Computed properties of Ir6CdAl5 (Cmmm)

This crystal was modelled from Ir6ZnAl5 (Cmmm) by replacing Zn by Cd.

We optimised the atoms and lattice with plane-wave r2SCAN in VASP, keeping the symmetry. We then ran the hybrid HSE06 (VASP) on the result. For comparison we relaxed it with PBEsol (VASP) and the machine-learned potential PET-MAD-S 1.6.

Computing times, on virtual CPUs of a shared Intel Xeon server
Method | k-points | One run
r2SCAN (VASP) | 7×7×5 | not given
r2SCAN (GPAW) | 7×7×5 | 6.7 min on 8 CPUs
PBEsol (VASP) | 7×7×5 | not given
MS-B86bl (VASP) | 7×7×5 | not given
HSE06 (VASP) | 8×8×6 | not given
PET-MAD-S 1.6 | n/a | under 1 s on 1 CPU
One run is the wall time to compute the 12-atom cell from scratch, at fixed geometry with those k-points, plus any analysis of its bands, orbitals and charges, which differs between methods. HSE06 (VASP) takes its exact exchange from every second k-point along each axis.

HSE06 tends to make a metal's bands too wide and its moments too large, so a GGA is often nearer to measurement. The density of states is a broadened average over interpolated bands, and can be 20% or more from the value at the Fermi level itself.

Formation energy (eV/atom): r2SCAN gives −0.833, PBEsol gives −0.728, PET-MAD-S 1.6 gives −0.806
Volume per atom (Å³): r2SCAN gives 13.98, PBEsol gives 13.89, PET-MAD-S 1.6 gives 14.03
Bulk modulus (GPa): PET-MAD-S 1.6 gives 211
Density of states within 0.4 eV of E_F (states/eV per atom): r2SCAN gives 0.14, HSE06 gives 0.10, PBEsol gives 0.17

It has no band gap in r2SCAN, and the states at the Fermi level are mainly Ir d. It has none in HSE06 either.

At 0 K, PET-MAD-S 1.6 finds no imaginary vibration at the zone centre.

The crystal is orthorhombic (Cmmm). Its primitive cell in extended XYZ format, in Å:
12
Lattice="2.1399 -6.432 0 2.1399 6.432 0 0 0 6.0924" pbc="T T T"
Al 2.14 0 3.046
Al 2.14 -4.299 0
Al 2.14 4.299 0
Al 2.14 -4.289 3.046
Al 2.14 4.289 3.046
Cd 2.14 0 0
Ir 0 0 1.612
Ir 0 0 4.48
Ir 2.14 -2.21 1.558
Ir 2.14 2.21 4.534
Ir 2.14 2.21 1.558
Ir 2.14 -2.21 4.534